Relaxed structures: MgGeN2

The crystal structure of MgGeN2 was changed from Pna21 to I-42d or R-3m. The composition was held, and the atoms and the lattice relaxed within each structure's symmetry.

MgGeN2 (Pna21), relaxed in LAK (VASP):
{"group": "Pna2_1", "cell": {"a": 5.556, "b": 6.633, "c": 5.22}, "sites": [["Ge", "4a", 0.0745, 0.1258, 0.999], ["Mg", "4a", 0.085, 0.6236, 0.9919], ["N", "4a", 0.0627, 0.1085, 0.3603], ["N", "4a", 0.0993, 0.6419, 0.3949]]}

MgGeN2 (I-42d), relaxed in LAK (VASP):
{"group": "I-42d", "cell": {"a": 4.691, "c": 8.738}, "sites": [["Ge", "4b", 0, 0, 0.5], ["Mg", "4a", 0, 0, 0], ["N", "8d", 0.2153, 0.75, 0.625]]}

MgGeN2 (R-3m), relaxed in LAK (VASP):
{"group": "R-3m", "cell": {"a": 2.972, "c": 14.912}, "sites": [["Ge", "3b", 0, 0, 0.5], ["Mg", "3a", 0, 0, 0], ["N", "6c", 0, 0, 0.2416]]}
